SbGa3O6 (R3)

This crystal was built from BiIn3O6 (R3; itself made from In2O3 by substitution) by replacing Bi by Sb, then replacing In by Ga.

We optimised the atoms and lattice with plane-wave PBEsol in VASP, keeping the symmetry. For comparison we relaxed it with the machine-learned potential SevenNet-l3i5+D3(BJ).

Computing times, on virtual CPUs of a shared server
Method | k-points | One run
PBEsol (VASP) | 5×5×5 | 2 min on 1 CPU
SevenNet-l3i5+D3(BJ) | n/a | under 1 s on 1 CPU
One run is the wall time to compute the 10-atom cell from scratch, at fixed geometry with those k-points, plus any analysis of its bands, orbitals and charges, which differs between methods.

In PBEsol, the valence edge lies off the points of symmetry and was only roughly located, which at times puts the hole mass 10% or more off.

Property | PBEsol | SevenNet-l3i5+D3(BJ)
Band gap (eV) | 1.47 | n/a
Formation energy (eV/atom) | −1.682 | −1.653
Volume per atom (Å³) | 10.85 | 11.03
Bulk modulus (GPa) | n/a | 155
Harmonic-mean electron mass (m_e) | 0.553 | n/a
Harmonic-mean hole mass (m_e) | 1.74 | n/a

In PBEsol the gap is indirect; the valence edge is mainly O p and Sb s.

At 0 K, SevenNet-l3i5+D3(BJ) finds no imaginary vibration in a supercell of 80 atoms.

The crystal is trigonal (R3). Its primitive cell in POSCAR format:
SbGa3O6
1.0
0.3316 -5.4681 0
3.9551 -2.7405 -2.6185
3.9551 -2.7405 2.6185
O Ga Sb
6 3 1
Direct
0.1879 0.005 0.557
0.557 0.1879 0.005
0.005 0.557 0.1879
0.7436 0.0691 0.4483
0.0691 0.4483 0.7436
0.4483 0.7436 0.0691
0.3578 0.3578 0.3578
0.1476 0.1476 0.1476
0.8528 0.8528 0.8528
0.6309 0.6309 0.6309

Ga has 6 O at 1.91 to 2.12 Å; Sb has 6 O at 2.24 to 2.34 Å.